Crystal record: TiNb3Co7Ni (R3m)

This crystal was built from TiNb3Co7Cu (R3m; itself made from NbCo2 by substitution) by replacing Cu by Ni.

Method
Structure relaxed by PBEsol in the program VASP. Relaxed separately: the machine-learned potential PET-OMat-S.

Computing times, on virtual CPUs of a shared Intel Xeon server
Method | k-points | One run
PBEsol (VASP) | 7×7×7 | 2.6 min on 6 CPUs
PET-OMat-S | n/a | under 1 s on 1 CPU
One run is the wall time to compute the 12-atom cell from scratch, at fixed geometry with those k-points, plus any analysis of its bands, orbitals and charges, which differs between methods.

The properties listed below are for a state with no moment on Co or Ni. The density of states is a broadened average over interpolated bands, and can be 20% or more from the value at the Fermi level itself.

Properties
Property | Method and value
Formation energy (eV/atom) | PBEsol gives −0.242, PET-OMat-S gives −0.203
Volume per atom (Å³) | PBEsol gives 12.10, PET-OMat-S gives 12.59
Bulk modulus (GPa) | PET-OMat-S gives 194
Density of states within 0.4 eV of E_F (states/eV per atom) | PBEsol gives 1.43

It has no band gap in PBEsol, and the states at the Fermi level are mainly Co d.

Stability
At 0 K, PET-OMat-S finds a vibration that is very soft or unstable.

Structure
data_TiNb3Co7Ni
_symmetry_space_group_name_H-M 'R3m'
_symmetry_Int_Tables_number 160
_cell_length_a 4.688
_cell_length_b 4.688
_cell_length_c 22.89
_cell_angle_alpha 90
_cell_angle_beta 90
_cell_angle_gamma 120
loop_
_atom_site_label
_atom_site_fract_x
_atom_site_fract_y
_atom_site_fract_z
Ti1 0 0 0.4963
Co1 0.3365 0.1683 0.229
Co2 0.5006 0.0013 0.0627
Co3 0 0 0.8128
Ni1 0 0 0.3125
Nb1 0 0 0.0033
Nb2 0 0 0.6213
Nb3 0 0 0.1288